Relaxed structures: CoPtNi2Si4

Biaxial strain was applied to CoPtNi2Si4 in the (001) plane. Positive strain is tensile. Indices refer to the conventional cell of the ordered crystal (P21/m). The atoms and the rest of the lattice relaxed, so that the only stress is the imposed one.

CoPtNi2Si4 (P21/m), -1.6% biaxial strain in the (001) plane, relaxed in PBE (VASP):
{"group": "P2_1/m", "cell": {"a": 5.158, "b": 3.327, "c": 11.831, "beta": 90.21}, "sites": [["Co", "2e", 0.4986, 0.75, 0.6483], ["Ni", "2e", 0.0061, 0.25, 0.4099], ["Ni", "2e", 0.007, 0.25, 0.8986], ["Pt", "2e", 0.4933, 0.75, 0.1565], ["Si", "2e", 0.1642, 0.25, 0.2251], ["Si", "2e", 0.1928, 0.25, 0.6936], ["Si", "2e", 0.2986, 0.75, 0.9626], ["Si", "2e", 0.3296, 0.75, 0.4623]]}

CoPtNi2Si4 (P21/m), -0.8% biaxial strain in the (001) plane, relaxed in PBE (VASP):
{"group": "P2_1/m", "cell": {"a": 5.2, "b": 3.354, "c": 11.743, "beta": 90.21}, "sites": [["Co", "2e", 0.4985, 0.75, 0.6486], ["Ni", "2e", 0.0061, 0.25, 0.4099], ["Ni", "2e", 0.0069, 0.25, 0.899], ["Pt", "2e", 0.4935, 0.75, 0.1566], ["Si", "2e", 0.1651, 0.25, 0.2242], ["Si", "2e", 0.1927, 0.25, 0.693], ["Si", "2e", 0.299, 0.75, 0.9617], ["Si", "2e", 0.3302, 0.75, 0.4618]]}

CoPtNi2Si4 (P21/m), +0.8% biaxial strain in the (001) plane, relaxed in PBE (VASP):
{"group": "P2_1/m", "cell": {"a": 5.283, "b": 3.408, "c": 11.576, "beta": 90.19}, "sites": [["Co", "2e", 0.4984, 0.75, 0.6491], ["Ni", "2e", 0.0057, 0.25, 0.4098], ["Ni", "2e", 0.0064, 0.25, 0.8996], ["Pt", "2e", 0.494, 0.75, 0.1567], ["Si", "2e", 0.1674, 0.25, 0.2224], ["Si", "2e", 0.1924, 0.25, 0.692], ["Si", "2e", 0.2993, 0.75, 0.96], ["Si", "2e", 0.3314, 0.75, 0.4609]]}

CoPtNi2Si4 (P21/m), +1.6% biaxial strain in the (001) plane, relaxed in PBE (VASP):
{"group": "P2_1/m", "cell": {"a": 5.325, "b": 3.435, "c": 11.494, "beta": 90.18}, "sites": [["Co", "2e", 0.4984, 0.75, 0.6493], ["Ni", "2e", 0.0053, 0.25, 0.4099], ["Ni", "2e", 0.0061, 0.25, 0.8999], ["Pt", "2e", 0.4944, 0.75, 0.1567], ["Si", "2e", 0.1686, 0.25, 0.2216], ["Si", "2e", 0.1921, 0.25, 0.6915], ["Si", "2e", 0.2993, 0.75, 0.9592], ["Si", "2e", 0.332, 0.75, 0.4604]]}

CoPtNi2Si4 (P21/m), +1.6% biaxial strain in the (001) plane, other dimensions held, relaxed in PBE (VASP):
{"group": "P2_1/m", "cell": {"a": 5.325, "b": 3.435, "c": 11.658, "beta": 90.2}, "sites": [["Co", "2e", 0.4992, 0.75, 0.6488], ["Ni", "2e", 0.0043, 0.25, 0.4091], ["Ni", "2e", 0.0052, 0.25, 0.8995], ["Pt", "2e", 0.4952, 0.75, 0.1562], ["Si", "2e", 0.1693, 0.25, 0.2223], ["Si", "2e", 0.1937, 0.25, 0.6923], ["Si", "2e", 0.2989, 0.75, 0.9599], ["Si", "2e", 0.3311, 0.75, 0.461]]}
